Mn2AlGa5 (C222)

This crystal was modelled from MnAl3 (I4/mmm) by replacing 83.3% of the Al by Ga in an ordered pattern.

How was it computed?
We optimised the atoms and lattice with plane-wave r2SCAN, keeping the symmetry. For comparison we relaxed it with the hybrid HISS and PBEsol.

Computing times, on virtual CPUs of a shared AMD EPYC server
Method | k-points | One run
r2SCAN | 9×9×8 | 4.2 min on 1 CPU
PBEsol | 9×9×8 | 2.3 min on 1 CPU
r2SCAN (second run) | 9×9×8 | 93 s on 2 CPUs
HISS | 7×7×7 | 1.7 min on 12 CPUs
PBEsol+DMFT (w2dynamics) | 8×8×6 | not given
One run is the wall time to compute the 8-atom cell from scratch, at fixed geometry with those k-points, plus any analysis of its bands, orbitals and charges, which differs between methods. DMFT's k-points and times are for primitive cells, which can have fewer atoms, and one run covers its bands and all the iterations of its loop.

r2SCAN tends to overstate a metal's moments. The formation energy's elemental references include antiferromagnetic fcc Mn. HISS tends to make a metal's bands too wide and its moments too large, so a GGA is often nearer to measurement. HISS is a doubly range-separated hybrid on PBE, with exact exchange only at middle range. Bulk Mn2AlGa5 was computed with parallel spins. At its relaxed geometry under PBEsol, the lower of two antiparallel starts ends within 15 meV per magnetic atom, so the true order is left open. That test may not hold for r2SCAN, which finds much larger moments.

Where are the atoms?
data_Mn2AlGa5
_symmetry_space_group_name_H-M 'C222'
_symmetry_Int_Tables_number 21
_cell_length_a 5.404
_cell_length_b 8.312
_cell_length_c 5.41
_cell_angle_alpha 90
_cell_angle_beta 90
_cell_angle_gamma 90
loop_
_atom_site_label
_atom_site_fract_x
_atom_site_fract_y
_atom_site_fract_z
Ga1 0.25 0.25 0.2465
Ga2 0 0.5 0
Ga3 0 0 0.5
Ga4 0 0.5 0.5
Al1 0 0 0
Mn1 0.25 0.25 0.7496

What does the calculation predict?
Property | r2SCAN | HISS | PBEsol
Formation energy (eV/atom) | −0.080 | n/a | −0.074
Spin moment per atom (μB) | 0.79 | 1.01 | 0.47
Volume per atom (Å³) | 15.19 | n/a | 13.82
Bulk modulus (GPa) | 71 | n/a | 113

It has no band gap in r2SCAN, and the states at the Fermi level are mainly Mn d and Ga p. It has none in HISS either. Dynamical mean-field theory (PBEsol+DMFT in w2dynamics; U = 6 eV and J = 0.76 eV on Mn d) describes the paramagnet at 600 K. Such results depend on U and J. The paramagnet is a bad metal, in which d electrons of Mn scatter too strongly to form quasiparticles, so it has no mass enhancement. It has unscreened d moments of up to 2.6 μB.

What is known of its stability?
At 0 K, PBEsol finds no imaginary vibration at the zone centre, though the machine-learned potential SevenNet-0 finds a vibration that is very soft or unstable.